Relaxed structures: Y4PdCu2Zn

In Y4PdCu2Zn, every Cu atom was replaced by Ni or Au. Each began in the structure of Y4PdCu2Zn, and the atoms and the lattice relaxed within its symmetry.

Y4PdCu2Zn (R-3m), relaxed in PBEsol (our DFT code):
{"group": "R-3m", "cell": {"a": 4.89, "c": 23.991}, "sites": [["Cu", "6c", 0, 0, 0.2455], ["Pd", "3a", 0, 0, 0], ["Y", "6c", 0, 0, 0.1233], ["Y", "6c", 0, 0, 0.3736], ["Zn", "3b", 0, 0, 0.5]]}

Y4PdCu2Zn (R-3m), relaxed in BEEF-vdW (VASP):
{"group": "R-3m", "cell": {"a": 4.989, "c": 24.454}, "sites": [["Cu", "6c", 0, 0, 0.2462], ["Pd", "3a", 0, 0, 0], ["Y", "6c", 0, 0, 0.1235], ["Y", "6c", 0, 0, 0.3738], ["Zn", "3b", 0, 0, 0.5]]}

Y4PdCu2Zn (R-3m), relaxed in r2SCAN+rVV10 (our DFT code):
{"group": "R-3m", "cell": {"a": 4.923, "c": 24.146}, "sites": [["Cu", "6c", 0, 0, 0.2457], ["Pd", "3a", 0, 0, 0], ["Y", "6c", 0, 0, 0.1233], ["Y", "6c", 0, 0, 0.3737], ["Zn", "3b", 0, 0, 0.5]]}

Y4PdCu2Zn (R-3m), relaxed in HSE06 (our DFT code):
{"group": "R-3m", "cell": {"a": 4.977, "c": 24.411}, "sites": [["Cu", "6c", 0, 0, 0.2453], ["Pd", "3a", 0, 0, 0], ["Y", "6c", 0, 0, 0.1228], ["Y", "6c", 0, 0, 0.3733], ["Zn", "3b", 0, 0, 0.5]]}

Y4PdCu2Zn (R-3m), relaxed in HISS+SOC (our DFT code):
{"group": "R-3m", "cell": {"a": 4.979, "c": 24.455}, "sites": [["Cu", "6c", 0, 0, 0.2455], ["Pd", "3a", 0, 0, 0], ["Y", "6c", 0, 0, 0.1229], ["Y", "6c", 0, 0, 0.3734], ["Zn", "3b", 0, 0, 0.5]]}

Y4PdCu2Zn (R-3m), relaxed in vdW-DF-cx (SIESTA):
{"group": "R-3m", "cell": {"a": 4.876, "c": 23.903}, "sites": [["Cu", "6c", 0, 0, 0.2459], ["Pd", "3a", 0, 0, 0], ["Y", "6c", 0, 0, 0.1234], ["Y", "6c", 0, 0, 0.3737], ["Zn", "3b", 0, 0, 0.5]]}

Y4PdNi2Zn (R-3m), relaxed in PBEsol (our DFT code):
{"group": "R-3m", "cell": {"a": 4.83, "c": 23.686}, "sites": [["Ni", "6c", 0, 0, 0.2459], ["Pd", "3a", 0, 0, 0], ["Y", "6c", 0, 0, 0.1239], ["Y", "6c", 0, 0, 0.374], ["Zn", "3b", 0, 0, 0.5]]}

Y4PdNi2Zn (R-3m), relaxed in BEEF-vdW (VASP):
{"group": "R-3m", "cell": {"a": 4.923, "c": 24.136}, "sites": [["Ni", "6c", 0, 0, 0.2463], ["Pd", "3a", 0, 0, 0], ["Y", "6c", 0, 0, 0.1241], ["Y", "6c", 0, 0, 0.3741], ["Zn", "3b", 0, 0, 0.5]]}

Y4PdNi2Zn (R-3m), relaxed in r2SCAN+rVV10 (our DFT code):
{"group": "R-3m", "cell": {"a": 4.861, "c": 23.829}, "sites": [["Ni", "6c", 0, 0, 0.2464], ["Pd", "3a", 0, 0, 0], ["Y", "6c", 0, 0, 0.1239], ["Y", "6c", 0, 0, 0.3741], ["Zn", "3b", 0, 0, 0.5]]}

Y4PdNi2Zn (R-3m), relaxed in HISS+SOC (our DFT code):
{"group": "R-3m", "cell": {"a": 4.893, "c": 24.101}, "sites": [["Ni", "6c", 0, 0, 0.2449], ["Pd", "3a", 0, 0, 0], ["Y", "6c", 0, 0, 0.1235], ["Y", "6c", 0, 0, 0.374], ["Zn", "3b", 0, 0, 0.5]]}

Y4PdAu2Zn (R-3m), relaxed in PBEsol (our DFT code):
{"group": "R-3m", "cell": {"a": 4.982, "c": 24.414}, "sites": [["Au", "6c", 0, 0, 0.2445], ["Pd", "3a", 0, 0, 0], ["Y", "6c", 0, 0, 0.1222], ["Y", "6c", 0, 0, 0.3727], ["Zn", "3b", 0, 0, 0.5]]}

Y4PdAu2Zn (R-3m), relaxed in BEEF-vdW (VASP):
{"group": "R-3m", "cell": {"a": 5.081, "c": 24.88}, "sites": [["Au", "6c", 0, 0, 0.2454], ["Pd", "3a", 0, 0, 0], ["Y", "6c", 0, 0, 0.1226], ["Y", "6c", 0, 0, 0.3731], ["Zn", "3b", 0, 0, 0.5]]}

Y4PdAu2Zn (R-3m), relaxed in r2SCAN+rVV10 (our DFT code):
{"group": "R-3m", "cell": {"a": 5.011, "c": 24.538}, "sites": [["Au", "6c", 0, 0, 0.2449], ["Pd", "3a", 0, 0, 0], ["Y", "6c", 0, 0, 0.1223], ["Y", "6c", 0, 0, 0.3729], ["Zn", "3b", 0, 0, 0.5]]}

Y4PdAu2Zn (R-3m), relaxed in HSE06 (our DFT code):
{"group": "R-3m", "cell": {"a": 5.05, "c": 24.741}, "sites": [["Au", "6c", 0, 0, 0.2445], ["Pd", "3a", 0, 0, 0], ["Y", "6c", 0, 0, 0.122], ["Y", "6c", 0, 0, 0.3727], ["Zn", "3b", 0, 0, 0.5]]}

Y4PdAu2Zn (R-3m), relaxed in HISS+SOC (our DFT code):
{"group": "R-3m", "cell": {"a": 5.043, "c": 24.719}, "sites": [["Au", "6c", 0, 0, 0.2449], ["Pd", "3a", 0, 0, 0], ["Y", "6c", 0, 0, 0.1223], ["Y", "6c", 0, 0, 0.373], ["Zn", "3b", 0, 0, 0.5]]}

Y4PdAu2Zn (R-3m), relaxed in vdW-DF-cx (SIESTA):
{"group": "R-3m", "cell": {"a": 4.968, "c": 24.328}, "sites": [["Au", "6c", 0, 0, 0.245], ["Pd", "3a", 0, 0, 0], ["Y", "6c", 0, 0, 0.1223], ["Y", "6c", 0, 0, 0.3728], ["Zn", "3b", 0, 0, 0.5]]}

Y4PdAu2Zn (R-3m), held on the lattice of Y4PdCu2Zn, relaxed in r2SCAN (our DFT code):
{"group": "R-3m", "cell": {"a": 4.945, "c": 24.254}, "sites": [["Au", "6c", 0, 0, 0.245], ["Pd", "3a", 0, 0, 0], ["Y", "6c", 0, 0, 0.1224], ["Y", "6c", 0, 0, 0.373], ["Zn", "3b", 0, 0, 0.5]]}

Y4PdAu2Zn (R-3m), held on the lattice of Y4PdCu2Zn, relaxed in PBEsol (our DFT code):
{"group": "R-3m", "cell": {"a": 4.89, "c": 23.991}, "sites": [["Au", "6c", 0, 0, 0.2449], ["Pd", "3a", 0, 0, 0], ["Y", "6c", 0, 0, 0.1224], ["Y", "6c", 0, 0, 0.3729], ["Zn", "3b", 0, 0, 0.5]]}

Y4PdAu2Zn (R-3m), held on the lattice of Y4PdCu2Zn, relaxed in BEEF-vdW (VASP):
{"group": "R-3m", "cell": {"a": 4.989, "c": 24.456}, "sites": [["Au", "6c", 0, 0, 0.2457], ["Pd", "3a", 0, 0, 0], ["Y", "6c", 0, 0, 0.1228], ["Y", "6c", 0, 0, 0.3733], ["Zn", "3b", 0, 0, 0.5]]}

Y4PdAu2Zn (R-3m), held on the lattice of Y4PdCu2Zn, relaxed in r2SCAN+rVV10 (our DFT code):
{"group": "R-3m", "cell": {"a": 4.923, "c": 24.146}, "sites": [["Au", "6c", 0, 0, 0.2452], ["Pd", "3a", 0, 0, 0], ["Y", "6c", 0, 0, 0.1225], ["Y", "6c", 0, 0, 0.3731], ["Zn", "3b", 0, 0, 0.5]]}

Y4PdAu2Zn (R-3m), held on the lattice of Y4PdCu2Zn, relaxed in HISS+SOC (our DFT code):
{"group": "R-3m", "cell": {"a": 4.979, "c": 24.453}, "sites": [["Au", "6c", 0, 0, 0.2451], ["Pd", "3a", 0, 0, 0], ["Y", "6c", 0, 0, 0.1225], ["Y", "6c", 0, 0, 0.3731], ["Zn", "3b", 0, 0, 0.5]]}
